Relaxed structures: WSnS4

In WSnS4, every W atom was replaced by Nb or Mo. Each began in the structure of WSnS4, and the atoms and the lattice relaxed within its symmetry.

WSnS4 (Pmmn), relaxed in r2SCAN+D3(BJ) (VASP):
{"group": "Pmmn", "origin": 2, "cell": {"a": 3.362, "b": 11.932, "c": 6.236}, "sites": [["S", "4e", 0.25, 0.1235, 0.5503], ["S", "4e", 0.25, 0.6198, 0.884], ["Sn", "2a", 0.25, 0.25, 0.9131], ["W", "2b", 0.25, 0.75, 0.5915]]}

WSnS4 (Pmmn), relaxed in rev-vdW-DF2 (VASP):
{"group": "Pmmn", "origin": 2, "cell": {"a": 3.361, "b": 11.743, "c": 6.372}, "sites": [["S", "4e", 0.25, 0.1208, 0.5442], ["S", "4e", 0.25, 0.6159, 0.8789], ["Sn", "2a", 0.25, 0.25, 0.9096], ["W", "2b", 0.25, 0.75, 0.5967]]}

WSnS4 (Pmmn), relaxed in LDA (SIESTA) (doubtful: it relaxed to a cell whose proportions differ from the given one's by over 8%):
{"group": "Pmmn", "origin": 2, "cell": {"a": 3.301, "b": 11.213, "c": 6.346}, "sites": [["S", "4e", 0.25, 0.1158, 0.5421], ["S", "4e", 0.25, 0.61, 0.8767], ["Sn", "2a", 0.25, 0.25, 0.9041], ["W", "2b", 0.25, 0.75, 0.5988]]}

NbSnS4 (Pmmn), unstable to distortion according to a learned potential, relaxed in rev-vdW-DF2 (VASP):
{"group": "Pmmn", "origin": 2, "cell": {"a": 3.49, "b": 11.909, "c": 6.203}, "sites": [["Nb", "2b", 0.25, 0.75, 0.5856], ["S", "4e", 0.25, 0.1193, 0.5551], ["S", "4e", 0.25, 0.616, 0.8899], ["Sn", "2a", 0.25, 0.25, 0.9192]]}

NbSnS4 (Pmmn), unstable to distortion according to a learned potential, relaxed in LDA (SIESTA):
{"group": "Pmmn", "origin": 2, "cell": {"a": 3.44, "b": 11.39, "c": 6.169}, "sites": [["Nb", "2b", 0.25, 0.75, 0.5857], ["S", "4e", 0.25, 0.1141, 0.5533], ["S", "4e", 0.25, 0.6101, 0.8853], ["Sn", "2a", 0.25, 0.25, 0.9158]]}

MoSnS4 (Pmmn), relaxed in r2SCAN+D3(BJ) (VASP):
{"group": "Pmmn", "origin": 2, "cell": {"a": 3.368, "b": 11.876, "c": 6.162}, "sites": [["Mo", "2b", 0.25, 0.75, 0.5879], ["S", "4e", 0.25, 0.1226, 0.5541], ["S", "4e", 0.25, 0.619, 0.8878], ["Sn", "2a", 0.25, 0.25, 0.9146]]}

MoSnS4 (Pmmn), relaxed in rev-vdW-DF2 (VASP):
{"group": "Pmmn", "origin": 2, "cell": {"a": 3.366, "b": 11.658, "c": 6.283}, "sites": [["Mo", "2b", 0.25, 0.75, 0.594], ["S", "4e", 0.25, 0.1198, 0.5471], ["S", "4e", 0.25, 0.615, 0.8836], ["Sn", "2a", 0.25, 0.25, 0.9101]]}

MoSnS4 (Pmmn), relaxed in LDA (SIESTA):
{"group": "Pmmn", "origin": 2, "cell": {"a": 3.31, "b": 11.184, "c": 6.26}, "sites": [["Mo", "2b", 0.25, 0.75, 0.5972], ["S", "4e", 0.25, 0.1151, 0.5434], ["S", "4e", 0.25, 0.6096, 0.8822], ["Sn", "2a", 0.25, 0.25, 0.9035]]}
